Computed properties of Ca2HfNb3Ir4 (C222)

This crystal was built from CaHf2Ir2 (I4/mmm) by replacing 75% of the Hf by Zr in an ordered pattern, then replacing Zr by Nb.

We optimised the atoms and lattice with plane-wave r2SCAN in VASP, keeping the symmetry. We then ran the hybrid HSE06 (VASP) on the result. For comparison we relaxed it with PBEsol (GPAW) and the machine-learned potential MACE-MPA-0.

Computing times, on virtual CPUs of a shared Intel Xeon server
Method | k-points | One run
r2SCAN (VASP) | 5×6×6 | not given
r2SCAN (GPAW) | 5×6×6 | 4.5 min on 8 CPUs
PBEsol (GPAW) | 5×6×6 | 2.3 min on 6 CPUs
OFR2 (VASP) | 5×6×6 | not given
TPSS (VASP) | 5×6×6 | not given
HSE06 (VASP) | 6×6×6 | not given
MACE-MPA-0 | n/a | under 1 s on 1 CPU
One run is the wall time to compute the 10-atom cell from scratch, at fixed geometry with those k-points, plus any analysis of its bands, orbitals and charges, which differs between methods. HSE06 (VASP) takes its exact exchange from every second k-point along each axis.

HSE06 tends to make a metal's bands too wide and its moments too large, so a GGA is often nearer to measurement. The density of states is a broadened average over interpolated bands, and can be 20% or more from the value at the Fermi level itself.

The crystal is orthorhombic (C222). Its primitive cell in POSCAR format:
Ca2HfNb3Ir4
1.0
-4.4657 4.4657 0
-4.4647 -4.4647 0
2.2323 2.2323 5.2439
Ca Nb Hf Ir
2 3 1 4
Direct
0.0029 0 0
0.4971 0.5 0
0.75 0.5 0.5
0.25 0 0.5
0.25 0.5 0.5
0.75 0 0.5
0.0063 0.3829 0.7541
0.4937 0.8713 0.7541
0.4937 0.1287 0.2459
0.0063 0.6171 0.2459

Property | r2SCAN | HSE06 | PBEsol | MACE-MPA-0
Formation energy (eV/atom) | −0.654 | n/a | −0.480 | −0.546
Volume per atom (Å³) | 20.91 | n/a | 20.49 | 21.16
Bulk modulus (GPa) | n/a | n/a | n/a | 121
Density of states at E_F (states/eV per atom) | 0.36 | 0.27 | 0.39 | n/a

It has no band gap in r2SCAN, and the states at the Fermi level are mainly Nb d and Ir d. It has none in HSE06 either.

At 0 K, MACE-MPA-0 finds no imaginary vibration in a supercell of 80 atoms.